Hg2Bi (P6/mmm)

This crystal was derived from In2Bi (P6/mmm) by replacing In by Hg.

PBE: plane-wave DFT (VASP), gave the structure
PET-OMAD-S: machine-learned potential, relaxed for itself

Computing times, on virtual CPUs of a shared server
Method | k-points | One run
PBE (VASP) | 8×8×11 | 49 s on 1 CPU
LAK (VASP) | 8×8×11 | 3.4 min on 1 CPU
PET-OMAD-S | n/a | under 1 s on 1 CPU
One run is the wall time to compute the 3-atom cell from scratch, at fixed geometry with those k-points, plus any analysis of its bands, orbitals and charges, which differs between methods.

A machine-learned potential finds that this structure, once disturbed, distorts and gains at least 93 meV per atom. The density of states is a broadened average over interpolated bands, and can be 20% or more from the value at the Fermi level itself. In a related crystal, the density of states at E_F still moved on a denser k-mesh. The Fermi velocity is from interpolated bands, which at times puts it 10 to 20% too low.

data_Hg2Bi
_symmetry_space_group_name_H-M 'P6/mmm'
_symmetry_Int_Tables_number 191
_cell_length_a 5.515
_cell_length_b 5.515
_cell_length_c 3.192
_cell_angle_alpha 90
_cell_angle_beta 90
_cell_angle_gamma 120
loop_
_atom_site_label
_atom_site_fract_x
_atom_site_fract_y
_atom_site_fract_z
Hg1 0.3333 0.6667 0.5
Bi1 0 0 0

At 0 K, PBE finds a vibration that is very soft or unstable. In PBE it is unstable against its elements.

Property | PBE | PET-OMAD-S
Formation energy (eV/atom) | 0.139 | 0.091
Volume per atom (Å³) | 28.02 | 25.16
Density of states at E_F (states/eV per atom) | 0.48 | n/a
Highest phonon at Γ (cm⁻¹) | 58 | 86
Mean Fermi velocity (10⁵ m/s) | 9.1 | n/a

It has no band gap in PBE, and the states at the Fermi level are mainly Bi p and Hg s.